Relaxed structures: Si2GeSn

In Si2GeSn, every Si atom was replaced by Ta or Pb. Each began in the structure of Si2GeSn, and the atoms and the lattice relaxed within its symmetry.

Si2GeSn (P-4m2), relaxed in PBEsol (VASP):
{"group": "P-4m2", "cell": {"a": 4.073, "c": 5.789}, "sites": [["Ge", "1c", 0.5, 0.5, 0.5], ["Si", "2g", 0, 0.5, 0.2687], ["Sn", "1a", 0, 0, 0]]}

Si2GeSn (P-4m2), relaxed in LDA (ABINIT):
{"group": "P-4m2", "cell": {"a": 4.04, "c": 5.743}, "sites": [["Ge", "1c", 0.5, 0.5, 0.5], ["Si", "2g", 0, 0.5, 0.2688], ["Sn", "1a", 0, 0, 0]]}

Si2GeSn (P-4m2), relaxed in r2SCAN+rVV10 (VASP):
{"group": "P-4m2", "cell": {"a": 4.078, "c": 5.806}, "sites": [["Ge", "1c", 0.5, 0.5, 0.5], ["Si", "2g", 0, 0.5, 0.2691], ["Sn", "1a", 0, 0, 0]]}

Pb2GeSn (P-4m2), relaxed in PBEsol (VASP):
{"group": "P-4m2", "cell": {"a": 4.612, "c": 6.539}, "sites": [["Ge", "1c", 0.5, 0.5, 0.5], ["Pb", "2g", 0, 0.5, 0.2663], ["Sn", "1a", 0, 0, 0]]}

Pb2GeSn (P-4m2), relaxed in LDA (ABINIT):
{"group": "P-4m2", "cell": {"a": 4.565, "c": 6.469}, "sites": [["Ge", "1c", 0.5, 0.5, 0.5], ["Pb", "2g", 0, 0.5, 0.2662], ["Sn", "1a", 0, 0, 0]]}

Pb2GeSn (P-4m2), relaxed in r2SCAN+rVV10 (VASP):
{"group": "P-4m2", "cell": {"a": 4.619, "c": 6.542}, "sites": [["Ge", "1c", 0.5, 0.5, 0.5], ["Pb", "2g", 0, 0.5, 0.2654], ["Sn", "1a", 0, 0, 0]]}
